Magnetic moments of Mn6SnP4 (P-6m2)

The starting structure is that of MgRh6As4 (P-6m2), with Rh replaced by Mn, Mg replaced by Sn, and As replaced by P.

Method
VASP relaxed the atoms and the lattice in PBE, with PBE PAW potentials (P, Mn_pv, Sn_d), a 520 eV cutoff, Gaussian smearing of 0.1 eV and 5×5×8 k-points along the computed cell's own vectors. The spins are collinear and spin–orbit coupling is left out, so no moment has an orbital part. An atom's moment is the part within a sphere round it, so the atoms' moments needn't add up to the cell's. In a test, such moments on V to Ni lay typically 0.2 to 0.4 μB from measured ordered moments. In a test, a search of spin orders like the one below ended with antiparallel spins for three in four known antiferromagnets, and with parallel ones for seven in eight ferromagnets.

Computing times, on virtual CPUs of a shared Intel Xeon server
Method | k-points | Work | Runs | Total CPU time
PBE (VASP) | 5×5×8 | 1 cell of 11 atoms, relaxed | 7 | 6.3 h
A total includes any relaxation, mostly from another method's geometry, and further runs for band edges, spin states, other properties or references, whose cells and meshes can differ.

The PBE formation energy is against the pure elements, each relaxed by the same method, and has no fitted corrections. In a test on known compounds, such values lay typically 0.05 eV per atom from measured enthalpies, and over 0.18 in one case of ten. It doesn't show whether the crystal is stable against other compounds.

Structure
The crystal is hexagonal, P-6m2 (No. 187), with a = 6.922 Å, c = 3.305 Å. These and the sites are of the conventional cell, and the computed one has 11 atoms.

Element | Site | Position | Spin moment in PBE (μB)
P | 3k | 0.0475, 0.5237, 1/2 | −0.08
P | 1a | 0, 0, 0 | −0.07
Mn | 3k | 0.2714, 0.1357, 1/2 | 0.90
Mn | 3j | 0.2029, 0.4059, 0 | 1.87
Sn | 1e | 2/3, 1/3, 0 | −0.03

Results
Property | Method and value
Net spin moment of the 11-atom cell | PBE gives 7.91 μB
Formation energy | PBE gives −0.406 eV/atom
Volume | PBE gives 12.47 Å³ per atom

In PBE the state given has parallel spins, and no gap or one of under 0.1 eV. Its spins started with sizes of 4 μB on Mn. The crystal was first relaxed from a start with parallel spins, and two other patterns of signs were then tried at that geometry. The first state is the one given. The nearest other had antiparallel spins that cancel, and lay within 1 meV per atom of Mn of it, above or below. So small a difference leaves the true order open. The relaxation kept the symmetry of the atoms and their starting spins. Any distortions of under 0.02 Å were then averaged out.